Computed properties of SrPt2P2 (I4/mmm)

This crystal was derived from SrNi2P2 (I4/mmm) by replacing Ni by Pt.

How was it computed?
The geometry is from r2SCAN (our DFT code, 500 eV cutoff) under symmetry constraints. Single-point runs followed with RPA@r2SCAN (VASP). Values from the hybrid HSE06 (our DFT code) and PBEsol (our DFT code) follow a separate relaxation.

Computing times, on virtual CPUs of a shared AMD EPYC server
Method | k-points | One run
r2SCAN (our DFT code) | 10×10×10 | 39 s on 1 CPU
r2SCAN (VASP) | 10×10×10 | not given
PBEsol (our DFT code) | 10×10×10 | 28 s on 1 CPU
r2SCAN (our DFT code, second run) | 10×10×10 | 22 s on 1 CPU
mBEEF (VASP) | 10×10×10 | not given
HSE06 (our DFT code) | 8×8×8 | 38 s on 4 CPUs
RPA@r2SCAN (VASP) | n/a | not given
One run is the wall time to compute the 5-atom cell from scratch, at fixed geometry with those k-points, plus any analysis of its bands, orbitals and charges, which differs between methods. The RPA's time for a cell covers about twenty starts of its program, on the primitive cell and several k-meshes, which count as one run.

A machine-learned potential finds that this structure, once disturbed, distorts and gains at least 54 meV per atom. The formation energy's elemental references include orthorhombic P. The RPA's numerical error is about 5 meV per atom in a crystal with a clear gap and 15 in one without, or at times three times that, so it doesn't resolve smaller differences. HSE06 tends to make a metal's bands too wide and its moments too large, so a GGA is often nearer to measurement. The density of states is a broadened average over interpolated bands, and can be 20% or more from the value at the Fermi level itself.

Where are the atoms?
The crystal is tetragonal (I4/mmm). Its primitive cell in POSCAR format:
SrPt2P2
1.0
-3.0441 0 -3.0441
3.0441 0 -3.0441
-3.0441 -4.8238 0
P Pt Sr
2 2 1
Direct
0.3794 0.6206 0.2411
0.6206 0.3794 0.7589
0.75 0.75 0.5
0.25 0.25 0.5
0 0 0

What does the calculation predict?
Formation energy (eV/atom): r2SCAN gives −0.804, HSE06 gives −0.829, PBEsol gives −0.786, RPA@r2SCAN gives −0.701
Volume per atom (Å³): r2SCAN gives 17.88, HSE06 gives 17.64, PBEsol gives 17.47
Density of states at E_F (states/eV per atom): r2SCAN gives 0.37, HSE06 gives 0.30, PBEsol gives 0.38
Highest phonon at Γ (cm⁻¹): HSE06 gives 322, PBEsol gives 308

It has no band gap in r2SCAN. It has none in HSE06 either. SG4 in the program VASP has no result, as it relaxes the parent to another structure.

What is known of its stability?
At 0 K, PBEsol finds it unstable, with imaginary vibration at the zone centre (down to 34i cm⁻¹).